Relaxed structures: Sn3Ge2Se10

One point defect at a time was put into Sn3Ge2Se10: Se vacancy (site 1 of 5); Ge-on-Se antisite (site 1 of 5); Ge-on-Se antisite (site 5 of 5). The perfect cell has 45 atoms. Its lattice was held, and the atoms relaxed.

Sn3Ge2Se10 (P-3m1), relaxed in r2SCAN+rVV10 (doubtful: it relaxed to a cell whose proportions differ from the given one's by over 8%):
{"group": "P-3m1", "cell": {"a": 3.74, "c": 30.894}, "sites": [["Ge", "2c", 0, 0, 0.4051], ["Se", "2d", "1/3", "2/3", 0.1538], ["Se", "2d", "1/3", "2/3", 0.358], ["Se", "2d", "1/3", "2/3", 0.5478], ["Se", "2d", "1/3", "2/3", 0.7424], ["Se", "2d", "1/3", "2/3", 0.9481], ["Sn", "1a", 0, 0, 0], ["Sn", "2c", 0, 0, 0.2057]]}

A neutral Se vacancy (site 1 of 5) in Sn3Ge2Se10 (P-3m1), 45-atom cell, relaxed in rVV10:
{"group": "P31m", "cell": {"a": 6.76, "c": 28.945}, "sites": [["Ge", "3c", 0, 0.3326, 0.4089], ["Ge", "3c", 0, 0.3339, 0.5867], ["Se", "1a", 0, 0, 0.3592], ["Se", "1a", 0, 0, 0.5323], ["Se", "1a", 0, 0, 0.7331], ["Se", "1a", 0, 0, 0.9463], ["Se", "2b", "1/3", "2/3", 0.1519], ["Se", "2b", "1/3", "2/3", 0.3568], ["Se", "2b", "1/3", "2/3", 0.533], ["Se", "2b", "1/3", "2/3", 0.7331], ["Se", "2b", "1/3", "2/3", 0.9473], ["Se", "3c", 0, 0.6664, 0.8458], ["Se", "3c", 0, 0.6668, 0.4623], ["Se", "3c", 0, 0.667, 0.637], ["Se", "3c", 0, 0.6707, 0.0597], ["Se", "3c", 0, 0.6718, 0.2699], ["Sn", "3c", 0, 0.3322, 0.003], ["Sn", "3c", 0, 0.3335, 0.7896], ["Sn", "3c", 0, 0.3527, 0.2137]]}

A neutral Se vacancy (site 1 of 5) in Sn3Ge2Se10 (P-3m1), 45-atom cell, relaxed in r2SCAN+rVV10 (doubtful: it relaxed to a cell whose proportions differ from the given one's by over 8%):
{"group": "P31m", "cell": {"a": 6.477, "c": 30.894}, "sites": [["Ge", "3c", 0, 0.333, 0.404], ["Ge", "3c", 0, 0.3336, 0.5946], ["Se", "1a", 0, 0, 0.3568], ["Se", "1a", 0, 0, 0.5474], ["Se", "1a", 0, 0, 0.7426], ["Se", "1a", 0, 0, 0.9482], ["Se", "2b", "1/3", "2/3", 0.1516], ["Se", "2b", "1/3", "2/3", 0.3564], ["Se", "2b", "1/3", "2/3", 0.5475], ["Se", "2b", "1/3", "2/3", 0.7426], ["Se", "2b", "1/3", "2/3", 0.9486], ["Se", "3c", 0, 0.6665, 0.4509], ["Se", "3c", 0, 0.6666, 0.8465], ["Se", "3c", 0, 0.6668, 0.6418], ["Se", "3c", 0, 0.6672, 0.2595], ["Se", "3c", 0, 0.6681, 0.0524], ["Sn", "3c", 0, 0.3328, 0.0003], ["Sn", "3c", 0, 0.3334, 0.7944], ["Sn", "3c", 0, 0.342, 0.2076]]}

A neutral Ge-on-Se antisite (site 1 of 5) in Sn3Ge2Se10 (P-3m1), 45-atom cell, relaxed in rVV10:
{"group": "P31m", "cell": {"a": 6.76, "c": 28.945}, "sites": [["Ge", "1a", 0, 0, 0.1148], ["Ge", "3c", 0, 0.3322, 0.41], ["Ge", "3c", 0, 0.3343, 0.5877], ["Se", "1a", 0, 0, 0.3601], ["Se", "1a", 0, 0, 0.5339], ["Se", "1a", 0, 0, 0.7339], ["Se", "1a", 0, 0, 0.9459], ["Se", "2b", "1/3", "2/3", 0.1503], ["Se", "2b", "1/3", "2/3", 0.3584], ["Se", "2b", "1/3", "2/3", 0.534], ["Se", "2b", "1/3", "2/3", 0.7339], ["Se", "2b", "1/3", "2/3", 0.9477], ["Se", "3c", 0, 0.6663, 0.638], ["Se", "3c", 0, 0.6667, 0.8468], ["Se", "3c", 0, 0.6672, 0.4634], ["Se", "3c", 0, 0.6726, 0.2683], ["Se", "3c", 0, 0.6758, 0.068], ["Sn", "3c", 0, 0.3256, 0.0023], ["Sn", "3c", 0, 0.3334, 0.7904], ["Sn", "3c", 0, 0.3501, 0.2126]]}

A neutral Ge-on-Se antisite (site 1 of 5) in Sn3Ge2Se10 (P-3m1), 45-atom cell, relaxed in r2SCAN+rVV10 (doubtful: it relaxed to a cell whose proportions differ from the given one's by over 8%):
{"group": "P31m", "cell": {"a": 6.477, "c": 30.894}, "sites": [["Ge", "1a", 0, 0, 0.1058], ["Ge", "3c", 0, 0.333, 0.4037], ["Ge", "3c", 0, 0.3337, 0.5955], ["Se", "1a", 0, 0, 0.3564], ["Se", "1a", 0, 0, 0.5484], ["Se", "1a", 0, 0, 0.7445], ["Se", "1a", 0, 0, 0.9504], ["Se", "2b", "1/3", "2/3", 0.1498], ["Se", "2b", "1/3", "2/3", 0.356], ["Se", "2b", "1/3", "2/3", 0.5484], ["Se", "2b", "1/3", "2/3", 0.7446], ["Se", "2b", "1/3", "2/3", 0.9511], ["Se", "3c", 0, 0.6667, 0.8486], ["Se", "3c", 0, 0.6667, 0.6428], ["Se", "3c", 0, 0.6668, 0.4507], ["Se", "3c", 0, 0.6682, 0.2581], ["Se", "3c", 0, 0.6703, 0.0605], ["Sn", "3c", 0, 0.3284, 0.0022], ["Sn", "3c", 0, 0.3333, 0.7964], ["Sn", "3c", 0, 0.3423, 0.2063]]}

A neutral Ge-on-Se antisite (site 5 of 5) in Sn3Ge2Se10 (P-3m1), 45-atom cell, relaxed in rVV10:
{"group": "P31m", "cell": {"a": 6.76, "c": 28.945}, "sites": [["Ge", "1a", 0, 0, 0.5175], ["Ge", "3c", 0, 0.319, 0.4067], ["Ge", "3c", 0, 0.3604, 0.594], ["Se", "1a", 0, 0, 0.1533], ["Se", "1a", 0, 0, 0.3558], ["Se", "1a", 0, 0, 0.7348], ["Se", "1a", 0, 0, 0.944], ["Se", "2b", "1/3", "2/3", 0.1533], ["Se", "2b", "1/3", "2/3", 0.3598], ["Se", "2b", "1/3", "2/3", 0.5355], ["Se", "2b", "1/3", "2/3", 0.734], ["Se", "2b", "1/3", "2/3", 0.9441], ["Se", "3c", 0, 0.6657, 0.2657], ["Se", "3c", 0, 0.6662, 0.8467], ["Se", "3c", 0, 0.6667, 0.056], ["Se", "3c", 0, 0.6751, 0.6422], ["Se", "3c", 0, 0.6835, 0.469], ["Sn", "3c", 0, 0.3331, 0.2093], ["Sn", "3c", 0, 0.3334, 0], ["Sn", "3c", 0, 0.3336, 0.7908]]}

A neutral Ge-on-Se antisite (site 5 of 5) in Sn3Ge2Se10 (P-3m1), 45-atom cell, relaxed in r2SCAN+rVV10 (doubtful: it relaxed to a cell whose proportions differ from the given one's by over 8%):
{"group": "P31m", "cell": {"a": 6.477, "c": 30.894}, "sites": [["Ge", "1a", 0, 0, 0.5065], ["Ge", "3c", 0, 0.3202, 0.4071], ["Ge", "3c", 0, 0.3702, 0.5952], ["Se", "1a", 0, 0, 0.1555], ["Se", "1a", 0, 0, 0.3597], ["Se", "1a", 0, 0, 0.7417], ["Se", "1a", 0, 0, 0.9485], ["Se", "2b", "1/3", "2/3", 0.1556], ["Se", "2b", "1/3", "2/3", 0.3627], ["Se", "2b", "1/3", "2/3", 0.5423], ["Se", "2b", "1/3", "2/3", 0.7413], ["Se", "2b", "1/3", "2/3", 0.9485], ["Se", "3c", 0, 0.6664, 0.2596], ["Se", "3c", 0, 0.6666, 0.8455], ["Se", "3c", 0, 0.6667, 0.0524], ["Se", "3c", 0, 0.6791, 0.4611], ["Se", "3c", 0, 0.6829, 0.6401], ["Sn", "3c", 0, 0.3333, 0.2075], ["Sn", "3c", 0, 0.3333, 0.0005], ["Sn", "3c", 0, 0.3336, 0.7936]]}
